Relaxed structures: MnNi2

A uniaxial stress strained MnNi2 along [010]. Positive strain is tensile. The atoms and the rest of the lattice relaxed, so that the only stress is the imposed one.

MnNi2 (C2/m), spin-polarized, relaxed in r2SCAN (VASP):
{"group": "C2/m", "cell": {"a": 4.321, "b": 7.666, "c": 2.545, "beta": 125.71}, "sites": [["Mn", "2a", 0, 0, 0], ["Ni", "4g", 0, 0.3299, 0]]}

MnNi2 (C2/m), spin-polarized, relaxed in PBEsol (VASP):
{"group": "C2/m", "cell": {"a": 4.265, "b": 7.456, "c": 2.477, "beta": 125.0}, "sites": [["Mn", "2a", 0, 0, 0], ["Ni", "4g", 0, 0.3326, 0]]}

MnNi2 (C2/m), +0.75% uniaxial strain along [010], spin-polarized, relaxed in r2SCAN (VASP):
{"group": "C2/m", "cell": {"a": 4.303, "b": 7.729, "c": 2.548, "beta": 125.94}, "sites": [["Mn", "2a", 0, 0, 0], ["Ni", "4g", 0, 0.3298, 0]]}

MnNi2 (C2/m), +0.75% uniaxial strain along [010], spin-polarized, relaxed in PBEsol (VASP):
{"group": "C2/m", "cell": {"a": 4.252, "b": 7.512, "c": 2.48, "beta": 125.18}, "sites": [["Mn", "2a", 0, 0, 0], ["Ni", "4g", 0, 0.3326, 0]]}

MnNi2 (C2/m), +1.5% uniaxial strain along [010], spin-polarized, relaxed in r2SCAN (VASP):
{"group": "C2/m", "cell": {"a": 4.287, "b": 7.787, "c": 2.551, "beta": 126.14}, "sites": [["Mn", "2a", 0, 0, 0], ["Ni", "4g", 0, 0.3297, 0]]}

MnNi2 (C2/m), +1.5% uniaxial strain along [010], spin-polarized, relaxed in PBEsol (VASP):
{"group": "C2/m", "cell": {"a": 4.239, "b": 7.568, "c": 2.482, "beta": 125.34}, "sites": [["Mn", "2a", 0, 0, 0], ["Ni", "4g", 0, 0.3327, 0]]}

MnNi2 (C2/m), +2.25% uniaxial strain along [010], spin-polarized, relaxed in r2SCAN (VASP):
{"group": "C2/m", "cell": {"a": 4.271, "b": 7.844, "c": 2.554, "beta": 126.36}, "sites": [["Mn", "2a", 0, 0, 0], ["Ni", "4g", 0, 0.3295, 0]]}

MnNi2 (C2/m), +2.25% uniaxial strain along [010], spin-polarized, relaxed in PBEsol (VASP):
{"group": "C2/m", "cell": {"a": 4.225, "b": 7.624, "c": 2.484, "beta": 125.51}, "sites": [["Mn", "2a", 0, 0, 0], ["Ni", "4g", 0, 0.3327, 0]]}

MnNi2 (C2/m), +2.25% uniaxial strain along [010], other dimensions held, spin-polarized, relaxed in r2SCAN (VASP):
{"group": "C2/m", "cell": {"a": 4.319, "b": 7.844, "c": 2.545, "beta": 125.75}, "sites": [["Mn", "2a", 0, 0, 0], ["Ni", "4g", 0, 0.3293, 0]]}

MnNi2 (C2/m), +2.25% uniaxial strain along [010], other dimensions held, spin-polarized, relaxed in PBEsol (VASP):
{"group": "C2/m", "cell": {"a": 4.264, "b": 7.624, "c": 2.477, "beta": 125.0}, "sites": [["Mn", "2a", 0, 0, 0], ["Ni", "4g", 0, 0.3325, 0]]}
